Relaxed structures: HgMgSe2

The Mg and Hg atoms of HgMgSe2 were arranged in different patterns on the sites that they share. All patterns used one cell of 16 atoms with 8 of these sites, and the atoms and the lattice relaxed.

HgMgSe2 (P3m1), P3m1 order with 38% unlike pairs, relaxed in r2SCAN (VASP):
{"group": "P3m1", "cell": {"a": 4.305, "c": 27.809}, "sites": [["Hg", "1a", 0, 0, 0.6256], ["Hg", "1b", "1/3", "2/3", 0.2457], ["Hg", "1c", "2/3", "1/3", 0.3763], ["Hg", "1c", "2/3", "1/3", 0.8752], ["Mg", "1a", 0, 0, 0.1221], ["Mg", "1b", "1/3", "2/3", 0.0024], ["Mg", "1b", "1/3", "2/3", 0.5033], ["Mg", "1b", "1/3", "2/3", 0.753], ["Se", "1a", 0, 0, 0.0294], ["Se", "1a", 0, 0, 0.5292], ["Se", "1b", "1/3", "2/3", 0.149], ["Se", "1b", "1/3", "2/3", 0.4104], ["Se", "1b", "1/3", "2/3", 0.6602], ["Se", "1b", "1/3", "2/3", 0.9097], ["Se", "1c", "2/3", "1/3", 0.28], ["Se", "1c", "2/3", "1/3", 0.7788]]}

HgMgSe2 (P3m1), P3m1 order with 38% unlike pairs, relaxed in PBEsol (VASP):
{"group": "P3m1", "cell": {"a": 4.295, "c": 27.597}, "sites": [["Hg", "1a", 0, 0, 0.6257], ["Hg", "1b", "1/3", "2/3", 0.2464], ["Hg", "1c", "2/3", "1/3", 0.3765], ["Hg", "1c", "2/3", "1/3", 0.8754], ["Mg", "1a", 0, 0, 0.1227], ["Mg", "1b", "1/3", "2/3", 0.0025], ["Mg", "1b", "1/3", "2/3", 0.5032], ["Mg", "1b", "1/3", "2/3", 0.7529], ["Se", "1a", 0, 0, 0.0293], ["Se", "1a", 0, 0, 0.5292], ["Se", "1b", "1/3", "2/3", 0.1496], ["Se", "1b", "1/3", "2/3", 0.4096], ["Se", "1b", "1/3", "2/3", 0.6593], ["Se", "1b", "1/3", "2/3", 0.9089], ["Se", "1c", "2/3", "1/3", 0.28], ["Se", "1c", "2/3", "1/3", 0.7789]]}

HgMgSe2 (P3m1), P3m1 order with 25% unlike pairs, relaxed in r2SCAN (VASP):
{"group": "P3m1", "cell": {"a": 4.299, "c": 27.923}, "sites": [["Hg", "1b", "1/3", "2/3", 0.0042], ["Hg", "1b", "1/3", "2/3", 0.7439], ["Hg", "1c", "2/3", "1/3", 0.3743], ["Hg", "1c", "2/3", "1/3", 0.8744], ["Mg", "1a", 0, 0, 0.1312], ["Mg", "1a", 0, 0, 0.6207], ["Mg", "1b", "1/3", "2/3", 0.2518], ["Mg", "1b", "1/3", "2/3", 0.5012], ["Se", "1a", 0, 0, 0.0387], ["Se", "1a", 0, 0, 0.5284], ["Se", "1b", "1/3", "2/3", 0.1593], ["Se", "1b", "1/3", "2/3", 0.409], ["Se", "1b", "1/3", "2/3", 0.6477], ["Se", "1b", "1/3", "2/3", 0.9086], ["Se", "1c", "2/3", "1/3", 0.2784], ["Se", "1c", "2/3", "1/3", 0.7784]]}

HgMgSe2 (P3m1), P3m1 order with 25% unlike pairs, relaxed in PBEsol (VASP):
{"group": "P3m1", "cell": {"a": 4.288, "c": 27.731}, "sites": [["Hg", "1b", "1/3", "2/3", 0.0039], ["Hg", "1b", "1/3", "2/3", 0.7446], ["Hg", "1c", "2/3", "1/3", 0.3746], ["Hg", "1c", "2/3", "1/3", 0.8747], ["Mg", "1a", 0, 0, 0.1308], ["Mg", "1a", 0, 0, 0.6213], ["Mg", "1b", "1/3", "2/3", 0.252], ["Mg", "1b", "1/3", "2/3", 0.5013], ["Se", "1a", 0, 0, 0.0373], ["Se", "1a", 0, 0, 0.5284], ["Se", "1b", "1/3", "2/3", 0.1588], ["Se", "1b", "1/3", "2/3", 0.4082], ["Se", "1b", "1/3", "2/3", 0.6485], ["Se", "1b", "1/3", "2/3", 0.9082], ["Se", "1c", "2/3", "1/3", 0.2787], ["Se", "1c", "2/3", "1/3", 0.7786]]}

HgMgSe2 (P3m1), P3m1 order with 12% unlike pairs, relaxed in r2SCAN (VASP):
{"group": "P3m1", "cell": {"a": 4.294, "c": 27.994}, "sites": [["Hg", "1a", 0, 0, 0.6164], ["Hg", "1b", "1/3", "2/3", 0.0064], ["Hg", "1b", "1/3", "2/3", 0.7468], ["Hg", "1c", "2/3", "1/3", 0.8768], ["Mg", "1a", 0, 0, 0.1333], ["Mg", "1b", "1/3", "2/3", 0.2536], ["Mg", "1b", "1/3", "2/3", 0.4939], ["Mg", "1c", "2/3", "1/3", 0.3732], ["Se", "1a", 0, 0, 0.041], ["Se", "1a", 0, 0, 0.5206], ["Se", "1b", "1/3", "2/3", 0.1615], ["Se", "1b", "1/3", "2/3", 0.4017], ["Se", "1b", "1/3", "2/3", 0.6513], ["Se", "1b", "1/3", "2/3", 0.9111], ["Se", "1c", "2/3", "1/3", 0.2814], ["Se", "1c", "2/3", "1/3", 0.7811]]}

HgMgSe2 (P3m1), P3m1 order with 12% unlike pairs, relaxed in PBEsol (VASP):
{"group": "P3m1", "cell": {"a": 4.283, "c": 27.812}, "sites": [["Hg", "1a", 0, 0, 0.6177], ["Hg", "1b", "1/3", "2/3", 0.0057], ["Hg", "1b", "1/3", "2/3", 0.7473], ["Hg", "1c", "2/3", "1/3", 0.8768], ["Mg", "1a", 0, 0, 0.1324], ["Mg", "1b", "1/3", "2/3", 0.2534], ["Mg", "1b", "1/3", "2/3", 0.4948], ["Mg", "1c", "2/3", "1/3", 0.3735], ["Se", "1a", 0, 0, 0.0393], ["Se", "1a", 0, 0, 0.5219], ["Se", "1b", "1/3", "2/3", 0.1607], ["Se", "1b", "1/3", "2/3", 0.4021], ["Se", "1b", "1/3", "2/3", 0.6519], ["Se", "1b", "1/3", "2/3", 0.9104], ["Se", "1c", "2/3", "1/3", 0.2811], ["Se", "1c", "2/3", "1/3", 0.7811]]}
